Relaxed structures: BaAl2S4

In BaAl2S4, every S atom was replaced by Se or Te. Each began in the structure of BaAl2S4, and the atoms and the lattice relaxed within its symmetry.

BaAl2S4 (Cccm), relaxed in PBEsol (our DFT code):
{"group": "Cccm", "cell": {"a": 5.911, "b": 10.812, "c": 10.866}, "sites": [["Al", "8l", 0.0008, 0.259, 0.5], ["Ba", "4a", 0, 0, 0.25], ["S", "8k", 0.25, 0.25, 0.3416], ["S", "8l", 0.2361, 0.0917, 0]]}

BaAl2S4 (Cccm), relaxed in r2SCAN+D4 (our DFT code):
{"group": "Cccm", "cell": {"a": 5.911, "b": 10.943, "c": 10.99}, "sites": [["Al", "8l", 0.0007, 0.2582, 0.5], ["Ba", "4a", 0, 0, 0.25], ["S", "8k", 0.25, 0.25, 0.3443], ["S", "8l", 0.2378, 0.0943, 0]]}

BaAl2S4 (Cccm), relaxed in vdW-DF2 (SIESTA):
{"group": "Cccm", "cell": {"a": 6.129, "b": 11.209, "c": 11.278}, "sites": [["Al", "8l", 0.0009, 0.2607, 0.5], ["Ba", "4a", 0, 0, 0.25], ["S", "8k", 0.25, 0.25, 0.3446], ["S", "8l", 0.2354, 0.0944, 0]]}

BaAl2Se4 (Cccm), relaxed in r2SCAN+D4 (our DFT code):
{"group": "Cccm", "cell": {"a": 6.192, "b": 11.382, "c": 11.423}, "sites": [["Al", "8l", 0.0007, 0.2568, 0.5], ["Ba", "4a", 0, 0, 0.25], ["Se", "8k", 0.25, 0.25, 0.3395], ["Se", "8l", 0.24, 0.0896, 0]]}

BaAl2Te4 (Cccm), relaxed in PBEsol (our DFT code):
{"group": "Cccm", "cell": {"a": 6.674, "b": 11.944, "c": 11.989}, "sites": [["Al", "8l", 0.0008, 0.2551, 0.5], ["Ba", "4a", 0, 0, 0.25], ["Te", "8k", 0.25, 0.25, 0.3295], ["Te", "8l", 0.2424, 0.0795, 0]]}

BaAl2Te4 (Cccm), relaxed in r2SCAN+D4 (our DFT code):
{"group": "Cccm", "cell": {"a": 6.725, "b": 12.145, "c": 12.179}, "sites": [["Al", "8l", 0.0007, 0.2552, 0.5], ["Ba", "4a", 0, 0, 0.25], ["Te", "8k", 0.25, 0.25, 0.3335], ["Te", "8l", 0.2425, 0.0836, 0]]}

BaAl2Te4 (Cccm), relaxed in vdW-DF2 (SIESTA):
{"group": "Cccm", "cell": {"a": 7.035, "b": 12.537, "c": 12.589}, "sites": [["Al", "8l", 0.001, 0.2578, 0.5], ["Ba", "4a", 0, 0, 0.25], ["Te", "8k", 0.25, 0.25, 0.3339], ["Te", "8l", 0.2389, 0.0841, 0]]}

BaAl2Se4 (Cccm), held on the lattice of BaAl2S4, relaxed in r2SCAN (our DFT code):
{"group": "Cccm", "cell": {"a": 5.929, "b": 11.018, "c": 11.063}, "sites": [["Al", "8l", 0.0004, 0.2545, 0.5], ["Ba", "4a", 0, 0, 0.25], ["Se", "8k", 0.25, 0.25, 0.3332], ["Se", "8l", 0.2467, 0.0828, 0]]}

BaAl2Se4 (Cccm), held on the lattice of BaAl2S4, relaxed in PBEsol (our DFT code):
{"group": "Cccm", "cell": {"a": 5.911, "b": 10.813, "c": 10.866}, "sites": [["Al", "8l", 0.0004, 0.2541, 0.5], ["Ba", "4a", 0, 0, 0.25], ["Se", "8k", 0.25, 0.25, 0.329], ["Se", "8l", 0.248, 0.0783, 0]]}

BaAl2Se4 (Cccm), held on the lattice of BaAl2S4, relaxed in r2SCAN+D4 (our DFT code):
{"group": "Cccm", "cell": {"a": 5.911, "b": 10.943, "c": 10.989}, "sites": [["Al", "8l", 0.0004, 0.2542, 0.5], ["Ba", "4a", 0, 0, 0.25], ["Se", "8k", 0.25, 0.25, 0.3323], ["Se", "8l", 0.2477, 0.0818, 0]]}
